Relaxed structures: Cd3Zn2Se3Te2

In Cd3Zn2Se3Te2, one Zn atom in 6 (next to 3 Se and 1 Te) was replaced by Mg or In. All runs used one cell of 30 atoms, in which the atoms and the lattice relaxed.

Mg substituting for Zn (next to 3 Se and 1 Te) in Cd3Zn2Se3Te2 (P1), 1 in 6, relaxed in r2SCAN:
30
Lattice="1.6823 4.336 -5.8871 -1.6821 8.6708 5.8864 9.6399 -2.168 5.8777" pbc="T T T"
Zn 1.826 4.345 -5.685
Se 3.303 4.341 -3.705
Zn 2.995 6.468 -2.393
Te 0.574 2.154 -1.308
Te 0.584 6.502 -1.27
Te 0.52 10.855 -1.273
Se 4.519 2.157 -0.47
Se 4.512 6.497 -0.444
Zn 0.17 4.305 0.171
Zn 0.16 8.691 0.182
Te 8.896 2.184 0.82
Cd 4.088 4.308 1.029
Cd 4.087 8.682 1.034
Se 1.647 4.235 2.144
Se 1.648 8.765 2.139
Cd 8.326 0 2.472
Cd 8.333 4.342 2.508
Se 5.758 0.011 3.117
Se 5.755 4.334 3.112
Se 5.751 8.663 3.112
Mg 1.361 6.504 3.434
Zn 1.311 10.872 3.479
Cd 5.361 2.172 4.606
Cd 5.392 6.5 4.603
Cd 5.366 10.839 4.58
Se 2.888 6.521 5.488
Te 7.239 2.162 6.704
Te 7.238 6.492 6.711
Cd 2.383 8.688 6.949
Cd 6.632 4.328 8.373

Mg substituting for Zn (next to 3 Se and 1 Te) in Cd3Zn2Se3Te2 (P1), 1 in 6, relaxed in PBEsol:
30
Lattice="1.667 4.3042 -5.8422 -1.6666 8.6067 5.8411 9.5527 -2.152 5.833" pbc="T T T"
Zn 1.809 4.317 -5.645
Se 3.278 4.31 -3.68
Zn 2.967 6.415 -2.376
Te 0.562 2.137 -1.305
Te 0.573 6.453 -1.261
Te 0.505 10.777 -1.267
Se 4.48 2.141 -0.463
Se 4.471 6.448 -0.434
Zn 0.167 4.271 0.165
Zn 0.159 8.627 0.176
Te 8.813 2.17 0.816
Cd 4.058 4.275 1.024
Cd 4.055 8.617 1.027
Se 1.637 4.189 2.121
Se 1.638 8.715 2.117
Cd 8.248 0 2.446
Cd 8.255 4.309 2.489
Se 5.707 0.013 3.1
Se 5.702 4.301 3.097
Se 5.698 8.599 3.093
Mg 1.35 6.455 3.397
Zn 1.299 10.798 3.45
Cd 5.321 10.76 4.546
Cd 5.314 2.155 4.577
Cd 5.344 6.453 4.57
Se 2.866 6.475 5.456
Te 7.172 2.145 6.658
Te 7.171 6.442 6.66
Cd 2.368 8.626 6.898
Cd 6.569 4.296 8.304

In substituting for Zn (next to 3 Se and 1 Te) in Cd3Zn2Se3Te2 (P1), 1 in 6, spin-polarized, relaxed in r2SCAN:
30
Lattice="1.678 4.4047 -5.8819 -1.6788 8.8156 5.8865 9.634 -2.202 5.8781" pbc="T T T"
Zn 1.806 4.453 -5.672
Se 3.298 4.419 -3.705
Zn 2.987 2.318 -2.401
Zn 2.981 6.489 -2.35
Te 0.556 2.185 -1.323
Te 0.458 11.062 -1.254
Te 0.576 6.585 -1.201
Se 4.526 2.193 -0.471
Se 4.499 6.579 -0.392
Zn 0.146 4.325 0.179
Zn 0.153 8.846 0.17
Te 8.871 2.235 0.839
Cd 4.12 4.344 1.046
Cd 4.113 8.819 1.025
Cd 4.072 0.053 1.072
Se 1.664 4.09 2.107
Se 1.671 9.112 2.079
Cd 8.314 0.005 2.445
Cd 8.333 4.397 2.554
Se 5.754 0.024 3.137
Se 5.755 8.816 3.121
Se 5.747 4.388 3.161
In 1.373 6.613 3.304
Cd 5.352 2.194 4.63
Cd 5.401 6.618 4.566
Cd 5.371 11.024 4.561
Se 2.919 6.655 5.538
Te 7.221 2.175 6.749
Te 7.226 6.614 6.703
Cd 6.628 4.414 8.321

In substituting for Zn (next to 3 Se and 1 Te) in Cd3Zn2Se3Te2 (P1), 1 in 6, spin-polarized, relaxed in PBEsol (doubtful):
30
Lattice="1.6696 4.3655 -5.8522 -1.6671 8.7149 5.841 9.5557 -2.1833 5.8391" pbc="T T T"
Zn 1.8 4.417 -5.644
Se 3.287 4.375 -3.694
Zn 2.968 2.288 -2.394
Zn 2.963 6.435 -2.358
Te 0.553 2.164 -1.319
Te 0.434 10.936 -1.253
Te 0.57 6.517 -1.225
Se 4.494 2.171 -0.47
Se 4.471 6.515 -0.411
Zn 0.146 4.294 0.163
Zn 0.146 8.734 0.156
Te 8.806 2.207 0.826
Cd 4.094 4.311 1.027
Cd 4.091 8.719 1.01
Cd 4.05 0.055 1.065
Se 1.654 4.089 2.092
Se 1.662 8.98 2.052
Cd 8.249 0.005 2.428
Cd 8.259 4.352 2.515
Se 5.713 0.017 3.118
Se 5.701 4.339 3.129
Se 5.707 8.716 3.095
In 1.341 6.546 3.305
Cd 5.362 6.542 4.534
Cd 5.332 10.904 4.525
Cd 5.315 2.169 4.595
Se 2.901 6.571 5.504
Te 7.163 2.146 6.698
Te 7.166 6.533 6.657
Cd 6.562 4.357 8.261
